Computed properties of La2RuAlO6 (R-3)

This crystal was modelled from La2FeAlO6 (R-3; itself made from LaAlO3 by substitution) by replacing Fe by Ru.

How was it computed?
PBEsol: plane-wave DFT (VASP), gave the structure
MACE-MPA-0: machine-learned potential, relaxed for itself

Computing times, on virtual CPUs of a shared server
Method | k-points | One run
PBEsol (VASP) | 7×7×7 | 3 min on 4 CPUs
r2SCAN (VASP) | 7×7×7 | 5.6 min on 6 CPUs
MACE-MPA-0 | n/a | under 1 s on 1 CPU
One run is the wall time to compute the 10-atom cell from scratch, at fixed geometry with those k-points, plus any analysis of its bands, orbitals and charges, which differs between methods.

The density of states is a broadened average over interpolated bands, and can be 20% or more from the value at the Fermi level itself. PBEsol often misses the gap of magnetic compounds like this one. The spins were started parallel, and another order may lie lower.

What does the calculation predict?
Property | PBEsol | MACE-MPA-0
Formation energy (eV/atom) | −2.815 | n/a
Spin moment per atom (μB) | 0.10 | n/a
Volume per atom (Å³) | 11.47 | 11.98
Bulk modulus (GPa) | n/a | 175
Density of states at E_F (states/eV per atom) | 0.50 | n/a

It has no band gap in PBEsol, and the states at the Fermi level are mainly Ru d.

What is known of its stability?
At 0 K, MACE-MPA-0 finds no imaginary vibration in a supercell of 80 atoms.

Where are the atoms?
{"space_group": "R-3 (No. 148, hexagonal axes)", "abc_angstrom": [5.529, 5.529, 13.001], "angles": [90, 90, 120], "sites": [["O", "18f", 0.2393, 0.3491, 0.0844], ["Al", "3b", 0, 0, 0.5], ["Ru", "3a", 0, 0, 0], ["La", "6c", 0, 0, 0.2495]]}